Tetragonal Fe2CoO3 from first principles

The starting structure is that of FeO (R-3m), with 1/3 of the Fe replaced by Co in one ordered arrangement.

Structure relaxed by PBEsol in the program VASP. Relaxed separately: the machine-learned potential PET-OMat-S.

Computing times, on virtual CPUs of a shared server
Method | k-points | One run
PBEsol (VASP) | 12×12×12 | 3.6 min on 4 CPUs
PET-OMat-S | n/a | under 1 s on 1 CPU
One run is the wall time to compute the 6-atom cell from scratch, at fixed geometry with those k-points, plus any analysis of its bands, orbitals and charges, which differs between methods.

The density of states is a broadened average over interpolated bands, and can be 20% or more from the value at the Fermi level itself. PBEsol often misses the gap of magnetic compounds like this one. The spins were started parallel, and another order may lie lower.

Tetragonal, I4/mmm (No. 139), with a = 2.997 Å, c = 12.638 Å
O 4e (0, 0, 0.1684), 2b (0, 0, 1/2)
Fe 4e (0, 0, 0.3378)
Co 2a (0, 0, 0)

At 0 K, PET-OMat-S finds no imaginary vibration in a supercell of 24 atoms.

Property | PBEsol | PET-OMat-S
Formation energy (eV/atom) | −0.802 | n/a
Spin moment per atom (μB) | 1.83 | n/a
Volume per atom (Å³) | 9.46 | 10.40
Bulk modulus (GPa) | n/a | 139
Density of states at E_F (states/eV per atom) | 0.82 | n/a

It has no band gap in PBEsol, and the states at the Fermi level are mainly Fe d and Co d. In Quantum ESPRESSO, PBEsol converged to another spin state.